Tetragonal NaGaGeS4 from first principles

The starting structure is a calculated one, made by putting other elements into a structure from the Materials Project or the Crystallography Open Database and relaxing it with the learned potential PET-OMat.

Our DFT code relaxed the cell in r2SCAN, with our DFT code's soft PAW datasets, plane waves to 500 eV, Gaussian smearing of 0.02 eV. A copy was also relaxed with the hybrid HSE06 (VASP) and PBEsol (our DFT code).

Computing times, on virtual CPUs of a shared AMD EPYC server
Method | k-points | One run
r2SCAN (our DFT code) | 6×6×6 | 54 s on 1 CPU
PBEsol (our DFT code) | 6×6×6 | 30 s on 1 CPU
SCAN (VASP) | 6×6×6 | not given
B3LYP (our DFT code) | 3×3×3 | 50 s on 1 CPU
HSE06 (VASP) | 3×3×3 | not given
One run is the wall time to compute the 7-atom cell from scratch, at fixed geometry with those k-points, plus any analysis of its bands, orbitals and charges, which differs between methods. Semilocal runs correct the energies, forces and stresses of B3LYP (our DFT code) and HSE06 (VASP) for a coarse k-mesh, and a single run's time leaves them out.

The formation energy's elemental references include the S8 molecule. The HSE06 k-mesh is coarse, which can put its gap about 0.05 eV off.

Band gap (eV): r2SCAN gives 3.30, HSE06 gives 4.04, PBEsol gives 2.71
Formation energy (eV/atom): r2SCAN gives −0.847, HSE06 gives −0.778, PBEsol gives −0.709
Volume per atom (Å³): r2SCAN gives 24.22, HSE06 gives 24.44, PBEsol gives 23.82
Mean static permittivity: r2SCAN gives 7.5, PBEsol gives 8.1
Bulk modulus (GPa): PBEsol gives 25
Harmonic-mean electron mass (m_e): r2SCAN gives 0.488, PBEsol gives 0.419

In r2SCAN the gap is direct; the valence edge is mainly S p.

At 0 K, r2SCAN finds no imaginary vibration at the zone centre, though the machine-learned potential PET-OMAD-S finds a vibration that is very soft or unstable.

data_NaGaGeS4
_symmetry_space_group_name_H-M 'I-4'
_symmetry_Int_Tables_number 82
_cell_length_a 6.213
_cell_length_b 6.213
_cell_length_c 8.787
_cell_angle_alpha 90
_cell_angle_beta 90
_cell_angle_gamma 90
loop_
_atom_site_label
_atom_site_fract_x
_atom_site_fract_y
_atom_site_fract_z
Na1 0 0 0
S1 0.3063 0.2555 0.1369
Ga1 0 0 0.5
Ge1 0.5 0 0.25